Relaxed structures: MgZn2HgSe4

The Mg and Zn atoms of MgZn2HgSe4 were arranged in different patterns on the sites that they share. All patterns used one cell of 16 atoms with 6 of these sites, and the atoms and the lattice relaxed.

MgZn2HgSe4 (C2), relaxed in HSE06 (VASP):
{"group": "C2", "cell": {"a": 8.342, "b": 11.655, "c": 5.9, "beta": 134.98}, "sites": [["Hg", "2b", 0, 0.7499, 0.5], ["Mg", "2a", 0, 0, 0], ["Se", "4c", 0.2285, 0.3784, 0.9711], ["Se", "4c", 0.2425, 0.1216, 0.5141], ["Zn", "2a", 0, 0.5, 0], ["Zn", "2b", 0, 0.2501, 0.5]]}

MgZn2HgSe4 (C2), relaxed in PBEsol (VASP):
{"group": "C2", "cell": {"a": 8.295, "b": 11.537, "c": 5.865, "beta": 134.99}, "sites": [["Hg", "2b", 0, 0.7502, 0.5], ["Mg", "2a", 0, 0, 0], ["Se", "4c", 0.2253, 0.3782, 0.4821], ["Se", "4c", 0.2434, 0.1218, 0.9689], ["Zn", "2a", 0, 0.5, 0], ["Zn", "2b", 0, 0.2499, 0.5]]}

MgZn2HgSe4 (C2), relaxed in r2SCAN (VASP):
{"group": "C2", "cell": {"a": 8.326, "b": 11.6, "c": 5.888, "beta": 134.99}, "sites": [["Hg", "2b", 0, 0.7503, 0.5], ["Mg", "2a", 0, 0, 0], ["Se", "4c", 0.2258, 0.3788, 0.4844], ["Se", "4c", 0.2418, 0.1212, 0.968], ["Zn", "2a", 0, 0.5, 0], ["Zn", "2b", 0, 0.2497, 0.5]]}

MgZn2HgSe4 (Fmm2), relaxed in HSE06 (VASP):
{"group": "Fmm2", "cell": {"a": 8.265, "b": 8.266, "c": 11.887}, "sites": [["Hg", "4a", 0, 0, 0.25], ["Mg", "4a", 0, 0, 0.75], ["Se", "8c", 0, 0.2424, 0.6158], ["Se", "8d", 0.2424, 0, 0.8842], ["Zn", "8b", 0.25, 0.25, 0.5]]}

MgZn2HgSe4 (Fmm2), relaxed in PBEsol (VASP):
{"group": "Fmm2", "cell": {"a": 8.186, "b": 8.19, "c": 11.852}, "sites": [["Hg", "4a", 0, 0, 0.2501], ["Mg", "4a", 0, 0, 0.7499], ["Se", "8c", 0, 0.2432, 0.6145], ["Se", "8d", 0.243, 0, 0.8855], ["Zn", "8b", 0.25, 0.25, 0.5]]}

MgZn2HgSe4 (Fmm2), relaxed in r2SCAN (VASP):
{"group": "Fmm2", "cell": {"a": 8.232, "b": 8.234, "c": 11.876}, "sites": [["Hg", "4a", 0, 0, 0.2501], ["Mg", "4a", 0, 0, 0.7499], ["Se", "8c", 0, 0.2416, 0.6148], ["Se", "8d", 0.2414, 0, 0.8852], ["Zn", "8b", 0.25, 0.25, 0.5]]}

MgZn2HgSe4 (Ama2), relaxed in PBEsol (VASP):
{"group": "Ama2", "cell": {"a": 8.274, "b": 8.294, "c": 11.569}, "sites": [["Hg", "4b", 0.25, 0.2467, 0.2502], ["Mg", "4a", 0, 0, 0.0005], ["Se", "4b", 0.25, 0.0146, 0.8749], ["Se", "4b", 0.25, 0.4834, 0.8812], ["Se", "8c", 0.0155, 0.2424, 0.6216], ["Zn", "4a", 0, 0, 0.5], ["Zn", "4b", 0.25, 0.2486, 0.7499]]}

MgZn2HgSe4 (Ama2), relaxed in r2SCAN (VASP):
{"group": "Ama2", "cell": {"a": 8.311, "b": 8.325, "c": 11.627}, "sites": [["Hg", "4b", 0.25, 0.2474, 0.2502], ["Mg", "4a", 0, 0, 0.0002], ["Se", "4b", 0.25, 0.0155, 0.876], ["Se", "4b", 0.25, 0.4832, 0.8815], ["Se", "8c", 0.0161, 0.2434, 0.621], ["Zn", "4a", 0, 0, 0.5002], ["Zn", "4b", 0.25, 0.2487, 0.7499]]}

MgZn2HgSe4 (Aem2), relaxed in PBEsol (VASP):
{"group": "Aem2", "cell": {"a": 8.297, "b": 8.266, "c": 11.575}, "sites": [["Hg", "4c", 0.2532, 0.25, 0.2497], ["Mg", "4a", 0, 0, 0.0006], ["Se", "4c", 0.0189, 0.25, 0.6288], ["Se", "4c", 0.4875, 0.25, 0.6155], ["Se", "8d", 0.2589, 0.0157, 0.8783], ["Zn", "4b", 0.5, 0, 0.499], ["Zn", "4c", 0.2601, 0.25, 0.7498]]}

MgZn2HgSe4 (Aem2), relaxed in r2SCAN (VASP):
{"group": "Aem2", "cell": {"a": 8.329, "b": 8.308, "c": 11.625}, "sites": [["Hg", "4c", 0.255, 0.25, 0.2497], ["Mg", "4a", 0, 0, 0.001], ["Se", "4c", 0.0179, 0.25, 0.6274], ["Se", "4c", 0.4854, 0.25, 0.6154], ["Se", "8d", 0.2576, 0.0161, 0.8789], ["Zn", "4b", 0.5, 0, 0.4987], ["Zn", "4c", 0.2576, 0.25, 0.75]]}
